Relaxed structures: GaInP2

In GaInP2 at 1.5 GPa, every P atom was replaced by N, As or Sb. Each began in the structure of GaInP2, and the atoms and the lattice relaxed at 1.5 GPa within its symmetry.

GaInN2 (P-4m2), at 1.5 GPa, relaxed in r2SCAN:
{"group": "P-4m2", "cell": {"a": 3.33, "c": 4.779}, "sites": [["Ga", "1a", 0, 0, 0], ["In", "1c", 0.5, 0.5, 0.5], ["N", "2g", 0, 0.5, 0.2198]]}

GaInAs2 (P-4m2), at 1.5 GPa, relaxed in r2SCAN:
{"group": "P-4m2", "cell": {"a": 4.122, "c": 5.878}, "sites": [["As", "2g", 0, 0.5, 0.2298], ["Ga", "1a", 0, 0, 0], ["In", "1c", 0.5, 0.5, 0.5]]}

GaInSb2 (P-4m2), at 1.5 GPa, relaxed in r2SCAN:
{"group": "P-4m2", "cell": {"a": 4.435, "c": 6.309}, "sites": [["Ga", "1a", 0, 0, 0], ["In", "1c", 0.5, 0.5, 0.5], ["Sb", "2g", 0, 0.5, 0.2324]]}
